Relaxed structures: BeZnS2

Films of BeZnS2 with (11-20) faces were cut to different thicknesses. Each has the bulk's composition, and bare surfaces. Indices refer to the conventional cell of the ordered crystal (R3m). On the cubic axes of the simpler crystal in which Be and Zn aren't told apart, (11-20) is of the type {110}. The in-plane lattice was held at the bulk's, and all atoms relaxed.

BeZnS2 (Cm), relaxed in HSE06 (VASP):
{"group": "Cm", "cell": {"a": 6.293, "b": 3.633, "c": 6.332, "beta": 109.36}, "sites": [["Be", "2a", 0.2495, 0.5, 0.2482], ["S", "2a", 0.1187, 0, 0.356], ["S", "2a", 0.1332, 0.5, 0.8998], ["Zn", "2a", 0.2486, 0, 0.746]]}

The (11-20) surface of BeZnS2 (Cm), 3.6 Å film, relaxed in HSE06 (VASP):
8
Lattice="6.331 0.0034 0 -2.089 5.9389 0 0 0 14.8039" pbc="T T F"
S -1.322 5.236 6.245
S 3.127 2.414 6.583
Zn 1.199 1.334 7.131
Be 3.375 4.379 7.07
Be 4.419 1.41 7.734
Zn 0.154 4.304 7.673
S 2.082 5.384 8.22
S -0.278 2.266 8.559

The (11-20) surface of BeZnS2 (Cm), 3.6 Å film, relaxed in PBEsol (GPAW):
8
Lattice="6.2806 -0.0004 0 -2.076 5.899 0 0 0 14.8039" pbc="T T F"
S -1.307 5.215 6.238
S 3.093 2.383 6.547
Zn 1.188 1.331 7.148
Be 3.345 4.339 7.08
Be 4.383 1.39 7.724
Zn 0.15 4.28 7.656
S 2.055 5.332 8.257
S -0.269 2.265 8.566

The (11-20) surface of BeZnS2 (Cm), 3.6 Å film, relaxed in r2SCAN (VASP):
8
Lattice="6.3155 0.0009 0 -2.0863 5.9305 0 0 0 14.8039" pbc="T T F"
S -1.314 5.237 6.251
S 3.113 2.401 6.573
Zn 1.195 1.336 7.135
Be 3.363 4.367 7.07
Be 4.406 1.401 7.734
Zn 0.152 4.301 7.669
S 2.07 5.366 8.231
S -0.271 2.271 8.553

The (11-20) surface of BeZnS2 (Cm), 5.4 Å film, relaxed in HSE06 (VASP):
12
Lattice="6.331 0.0034 0 -2.089 5.9389 0 0 0 16.6075" pbc="T T F"
S -1.216 5.129 6.281
S 3.24 2.344 6.519
Zn 1.21 1.369 6.736
Be 3.368 4.342 6.913
Be 4.129 1.601 8.304
S -0.213 2.247 8.304
Zn -0.126 4.553 8.304
S 2.14 5.316 8.304
Be 3.368 4.342 9.695
Zn 1.21 1.369 9.872
S 3.24 2.344 10.088
S -1.216 5.129 10.326

The (11-20) surface of BeZnS2 (Cm), 5.4 Å film, relaxed in PBEsol (GPAW):
12
Lattice="6.2806 -0.0004 0 -2.076 5.899 0 0 0 16.6075" pbc="T T F"
S -1.193 5.097 6.283
S 3.217 2.314 6.503
Zn 1.213 1.351 6.782
Be 3.333 4.309 6.922
Be 4.084 1.583 8.304
S -0.212 2.248 8.304
Zn -0.149 4.54 8.304
S 2.095 5.283 8.304
Be 3.333 4.309 9.686
Zn 1.213 1.351 9.826
S 3.217 2.314 10.104
S -1.193 5.097 10.325

The (11-20) surface of BeZnS2 (Cm), 5.4 Å film, relaxed in r2SCAN (VASP):
12
Lattice="6.3155 0.0009 0 -2.0863 5.9305 0 0 0 16.6075" pbc="T T F"
S -1.206 5.128 6.287
S 3.223 2.335 6.509
Zn 1.212 1.359 6.76
Be 3.355 4.333 6.904
Be 4.116 1.597 8.304
S -0.207 2.254 8.304
Zn -0.129 4.552 8.304
S 2.124 5.303 8.304
Be 3.355 4.333 9.704
Zn 1.212 1.359 9.848
S 3.223 2.335 10.099
S -1.206 5.128 10.321

The (11-20) surface of BeZnS2 (Cm), 7.2 Å film, relaxed in HSE06 (VASP):
16
Lattice="6.331 0.0034 0 -2.089 5.9389 0 0 0 18.4112" pbc="T T F"
S -1.236 5.134 6.188
S 3.249 2.334 6.581
Zn 1.234 1.324 6.824
Be 3.408 4.335 6.966
Zn -0.056 4.515 8.088
Be 4.172 1.555 8.281
S 2.163 5.298 8.301
S -0.177 2.226 8.361
S 3.207 2.328 10.11
Be 3.127 4.524 10.13
S -1.222 5.196 10.051
Zn 0.988 1.546 10.323
Be 4.453 1.365 11.445
Zn 0.189 4.293 11.587
S 2.205 5.304 11.83
S -0.192 2.165 12.224

The (11-20) surface of BeZnS2 (Cm), 7.2 Å film, relaxed in PBEsol (GPAW):
16
Lattice="6.2806 -0.0004 0 -2.076 5.899 0 0 0 18.4112" pbc="T T F"
S -1.21 5.103 6.192
S 3.226 2.302 6.564
Zn 1.236 1.303 6.871
Be 3.379 4.299 6.978
Zn -0.072 4.499 8.098
Be 4.125 1.539 8.286
S 2.126 5.26 8.31
S -0.173 2.224 8.369
S -1.211 5.174 10.042
S 3.164 2.31 10.101
Be 3.087 4.488 10.125
Zn 0.966 1.549 10.313
Be 4.417 1.35 11.433
Zn 0.198 4.253 11.54
S 2.188 5.251 11.847
S -0.172 2.154 12.219

The (11-20) surface of BeZnS2 (Cm), 7.2 Å film, relaxed in r2SCAN (VASP):
16
Lattice="6.3155 0.0009 0 -2.0863 5.9305 0 0 0 18.4112" pbc="T T F"
S -1.224 5.132 6.2
S 3.235 2.324 6.565
Zn 1.242 1.314 6.846
Be 3.392 4.326 6.957
Zn -0.065 4.514 8.101
Be 4.158 1.549 8.272
S 2.144 5.284 8.299
S -0.17 2.231 8.356
S 3.187 2.319 10.112
Be 3.115 4.514 10.14
S -1.213 5.196 10.055
Zn 0.979 1.549 10.31
Be 4.436 1.361 11.454
Zn 0.199 4.28 11.566
S 2.192 5.289 11.846
S -0.181 2.167 12.211
